Relaxed structures: SnZn3O4

In SnZn3O4, every Zn atom was replaced by Co, Cu or Cd. Each began in the structure of SnZn3O4, and the atoms and the lattice relaxed within its symmetry.

SnCu3O4 (P3m1), unstable to distortion according to a learned potential, relaxed in PBEsol (VASP):
{"group": "P3m1", "cell": {"a": 3.271, "c": 10.781}, "sites": [["Cu", "1a", 0, 0, 0.7475], ["Cu", "1c", "2/3", "1/3", 0.526], ["Cu", "1c", "2/3", "1/3", 0.9681], ["O", "1a", 0, 0, 0.4531], ["O", "1a", 0, 0, 0.9372], ["O", "1c", "2/3", "1/3", 0.1632], ["O", "1c", "2/3", "1/3", 0.7024], ["Sn", "1a", 0, 0, 0.2631]]}
